Cubic Co11Si5 from first principles

This crystal was derived from Fe11Si5 (Pm-3m) by replacing Fe by Co.

Our DFT code relaxed the cell in r2SCAN, with our DFT code's soft PAW datasets, plane waves to 500 eV, Gaussian smearing of 0.1 eV. A copy was also relaxed with the hybrid HSE06 (our DFT code) and PBEsol (our DFT code).

Computing times, on virtual CPUs of a shared AMD EPYC server
Method | k-points | One run
r2SCAN (our DFT code) | 6×6×6 | 2.1 min on 1 CPU
PBEsol (our DFT code) | 6×6×6 | 96 s on 1 CPU
MS-PBEl (VASP) | 6×6×6 | not given
r2SCAN+rVV10 (our DFT code) | 6×6×6 | 72 s on 1 CPU
HSE06 (our DFT code) | 6×6×6 | 3.3 min on 16 CPUs
HISS (our DFT code) | 6×6×6 | 56 s on 16 CPUs
PBEsol+DMFT (w2dynamics) | 6×6×6 | not given
One run is the wall time to compute the 16-atom cell from scratch, at fixed geometry with those k-points, plus any analysis of its bands, orbitals and charges, which differs between methods. DMFT's k-points and times are for primitive cells, which can have fewer atoms, and one run covers its bands and all the iterations of its loop.

r2SCAN tends to overstate a metal's moments. HSE06 tends to make a metal's bands too wide and its moments too large, so a GGA is often nearer to measurement. The density of states is a broadened average over interpolated bands, and can be 20% or more from the value at the Fermi level itself. The spins were started parallel, and another order may lie lower.

The crystal is cubic (Pm-3m). Its primitive cell in POSCAR format:
Co11Si5
1.0
5.529 0 0
0 5.529 0
0 0 5.529
Si Co
5 11
Direct
0 0 0
0.5 0.5 0.5
0.5 0 0
0 0.5 0
0 0 0.5
0 0.5 0.5
0.5 0 0.5
0.5 0.5 0
0.2468 0.2468 0.2468
0.7532 0.7532 0.7532
0.7532 0.2468 0.2468
0.2468 0.7532 0.7532
0.7532 0.7532 0.2468
0.2468 0.2468 0.7532
0.2468 0.7532 0.2468
0.7532 0.2468 0.7532

At 0 K, PBEsol finds almost no stiffness against one strain.

Property | Method and value
Formation energy (eV/atom) | r2SCAN gives −0.298, HSE06 gives −0.391, PBEsol gives −0.369
Spin moment per atom (μB) | r2SCAN gives 0.86, HSE06 gives 1.05, PBEsol gives 0.70
Volume per atom (Å³) | r2SCAN gives 10.56, HSE06 gives 10.82, PBEsol gives 10.40
Bulk modulus (GPa) | r2SCAN gives 217
Density of states within 0.4 eV of E_F (states/eV per atom) | r2SCAN gives 0.54, HSE06 gives 0.13, PBEsol gives 1.11
Shear modulus (GPa) | r2SCAN gives 95

It has no band gap in r2SCAN, and the states at the Fermi level are mainly Co d. It has none in HSE06 or HISS either. The machine-learned potential MACE-MPA-0 disagrees on the shear modulus, giving 61 GPa. Dynamical mean-field theory (PBEsol+DMFT in w2dynamics; U = 7.3 eV and J = 0.88 eV on Co d) describes the paramagnet at 600 K. Such results depend on U and J. The paramagnet is a bad metal, in which d electrons of Co scatter too strongly to form quasiparticles, so it has no mass enhancement. It has unscreened d moments of up to 1.6 μB.